Relaxed structures: Co2AgCu

In Co2AgCu, a fraction x of the Co atoms was replaced by Rh. Every composition used one cell of 8 atoms with 4 of these sites, and the atoms and the lattice relaxed.

Co2AgCu (P1), spin-polarized, relaxed in PBEsol:
8
Lattice="-4.1587 1.2885 -0.558 0.0049 5.1678 -0.0052 1.3924 -2.5782 -4.3979" pbc="T T T"
Co 0.192 0.003 -3.815
Co 0.194 2.587 -3.817
Co -2.242 0.001 -3.251
Co -2.24 2.585 -3.253
Cu -0.549 1.295 -1.842
Cu -0.546 3.879 -1.844
Ag -2.929 1.289 -1.01
Ag -2.926 3.873 -1.012

Rh2AgCu (P1), relaxed in PBEsol:
8
Lattice="-4.3677 1.3607 -0.5688 -0.0014 5.439 0.0017 1.4638 -2.7213 -4.487" pbc="T T T"
Rh 0.183 -0.001 -3.892
Rh 0.183 2.719 -3.892
Rh -2.314 0 -3.341
Rh -2.315 2.719 -3.34
Cu -0.6 1.359 -1.773
Cu -0.601 4.078 -1.772
Ag -3.079 1.361 -1.103
Ag -3.079 4.08 -1.102
